Relaxed structures: La8AsTe4S3

One point defect at a time was put into La8AsTe4S3: Te-on-S antisite; La vacancy (next to 3 S and 3 Te); As interstitial. The perfect cell has 32 atoms. Its lattice was held, and the atoms relaxed.

A neutral Te-on-S antisite in La8AsTe4S3 (R-3m), 32-atom cell, relaxed in r2SCAN:
{"group": "C2/m", "cell": {"a": 15.082, "b": 8.708, "c": 15.592, "beta": 108.81}, "sites": [["As", "2a", 0, 0, 0], ["As", "2d", 0, 0.5, 0.5], ["La", "4i", 0.1299, 0.5, 0.8961], ["La", "4i", 0.1326, 0, 0.8927], ["La", "4i", 0.1329, 0.5, 0.3928], ["La", "4i", 0.1401, 0, 0.3876], ["La", "8j", 0.1185, 0.2556, 0.1057], ["La", "8j", 0.128, 0.2625, 0.614], ["S", "2b", 0, 0.5, 0], ["S", "4e", 0.25, 0.25, 0], ["S", "4f", 0.25, 0.25, 0.5], ["Te", "2c", 0, 0, 0.5], ["Te", "4i", 0.2468, 0, 0.2396], ["Te", "4i", 0.2496, 0.5, 0.2497], ["Te", "8j", 0, 0.2507, 0.2497]]}

A neutral Te-on-S antisite in La8AsTe4S3 (R-3m), 32-atom cell, relaxed in PBEsol:
{"group": "C2/m", "cell": {"a": 14.833, "b": 8.564, "c": 15.377, "beta": 108.76}, "sites": [["As", "2a", 0, 0, 0], ["As", "2d", 0, 0.5, 0.5], ["La", "4i", 0.1299, 0.5, 0.8954], ["La", "4i", 0.133, 0, 0.8922], ["La", "4i", 0.1331, 0.5, 0.3918], ["La", "4i", 0.1397, 0, 0.3872], ["La", "8j", 0.119, 0.2562, 0.1065], ["La", "8j", 0.1285, 0.2614, 0.6147], ["S", "2b", 0, 0.5, 0], ["S", "4e", 0.25, 0.25, 0], ["S", "4f", 0.25, 0.25, 0.5], ["Te", "2c", 0, 0, 0.5], ["Te", "4i", 0.2466, 0, 0.2394], ["Te", "4i", 0.2498, 0.5, 0.2495], ["Te", "8j", 0.0001, 0.2504, 0.7503]]}

A neutral La vacancy (next to 3 S and 3 Te) in La8AsTe4S3 (R-3m), 32-atom cell, relaxed in r2SCAN:
{"group": "R3m", "cell": {"a": 8.708, "c": 44.277}, "sites": [["As", "3a", 0, 0, 0.4988], ["As", "3a", 0, 0, 0.9995], ["La", "3a", 0, 0, 0.3695], ["La", "3a", 0, 0, 0.6321], ["La", "3a", 0, 0, 0.8717], ["La", "9b", 0.0004, 0.5002, 0.3697], ["La", "9b", 0.0029, 0.5015, 0.8684], ["La", "9b", 0.1682, 0.3364, 0.4628], ["La", "9b", 0.169, 0.3381, 0.9639], ["S", "9b", 0.0006, 0.5003, 0.0003], ["S", "9b", 0.0136, 0.5068, 0.5012], ["Te", "3a", 0, 0, 0.2491], ["Te", "3a", 0, 0, 0.7494], ["Te", "9b", 0.0037, 0.5018, 0.7499], ["Te", "9b", 0.0053, 0.5027, 0.2501]]}

A neutral La vacancy (next to 3 S and 3 Te) in La8AsTe4S3 (R-3m), 32-atom cell, relaxed in PBEsol:
{"group": "R3m", "cell": {"a": 8.564, "c": 43.683}, "sites": [["As", "3a", 0, 0, 0.0006], ["As", "3a", 0, 0, 0.5012], ["La", "3a", 0, 0, 0.1284], ["La", "3a", 0, 0, 0.368], ["La", "3a", 0, 0, 0.6301], ["La", "9b", 0.0046, 0.5023, 0.8706], ["La", "9b", 0.0054, 0.5027, 0.3697], ["La", "9b", 0.1675, 0.335, 0.9636], ["La", "9b", 0.1688, 0.3377, 0.4648], ["S", "9b", 0.1674, 0.3348, 0.3331], ["S", "9b", 0.1725, 0.345, 0.8324], ["Te", "3a", 0, 0, 0.2506], ["Te", "3a", 0, 0, 0.7508], ["Te", "9b", 0.1695, 0.339, 0.0832], ["Te", "9b", 0.1699, 0.3397, 0.5831]]}

A neutral As interstitial in La8AsTe4S3 (R-3m), 32-atom cell, relaxed in r2SCAN:
33
Lattice="-4.3539 7.5412 0 4.3539 7.5412 0 -4.3539 2.5137 -14.7589" pbc="T T T"
S -4.354 10.062 -14.686
S -6.48 13.847 -14.735
S -2.228 13.847 -14.735
As -4.354 17.545 -14.729
La -4.354 5.045 -13.159
La -4.354 12.538 -13.161
La -6.484 8.795 -13.146
La -2.224 8.795 -13.146
Te -2.188 3.769 -11.078
Te -4.354 7.524 -11.07
Te -2.166 11.31 -11.078
Te -4.354 15.078 -11.128
La -2.157 6.308 -9.029
La -4.354 10.032 -9.029
La 0 10.006 -9.011
La -2.197 13.849 -9.029
S -4.354 5.021 -7.733
S -6.519 8.799 -7.426
S -2.189 8.799 -7.426
As -4.354 12.55 -7.42
La 0 7.571 -5.862
La -4.354 7.607 -5.772
La -2.159 3.726 -5.746
La -2.195 11.267 -5.746
As 0 12.606 -4.68
Te 0 2.519 -3.609
Te -1.905 6.427 -3.557
Te 1.905 6.427 -3.557
Te 0 9.775 -3.571
La 0 12.566 -1.778
La 0 5.042 -1.479
La -2.151 8.804 -1.518
La 2.151 8.804 -1.518

A neutral As interstitial in La8AsTe4S3 (R-3m), 32-atom cell, relaxed in PBEsol:
33
Lattice="-4.2819 7.4164 0 4.2819 7.4164 0 -4.2819 2.4721 -14.5608" pbc="T T T"
S -4.282 9.889 -14.5
S -6.39 13.612 -14.528
S -2.174 13.612 -14.528
As -4.282 17.266 -14.527
La -4.282 4.966 -12.972
La -6.38 8.643 -12.959
La -2.184 8.643 -12.959
La -4.282 12.339 -12.983
Te -4.282 14.827 -10.957
Te -2.147 3.709 -10.931
Te -4.282 7.401 -10.929
Te -2.135 11.126 -10.931
La -2.151 6.199 -8.904
La -4.282 9.855 -8.906
La 0 9.868 -8.89
La -2.131 13.615 -8.904
S -4.282 4.938 -7.538
S -6.425 8.655 -7.341
S -2.138 8.655 -7.341
As -4.282 12.351 -7.334
La 0 7.453 -5.794
La -2.12 3.655 -5.695
La -4.282 7.495 -5.739
La -2.161 11.071 -5.695
As 0 12.41 -4.541
Te 0 2.473 -3.576
Te 0 9.625 -3.556
Te -1.882 6.312 -3.542
Te 1.882 6.312 -3.542
La 0 12.332 -1.672
La 0 4.945 -1.475
La -2.112 8.667 -1.514
La 2.112 8.667 -1.514
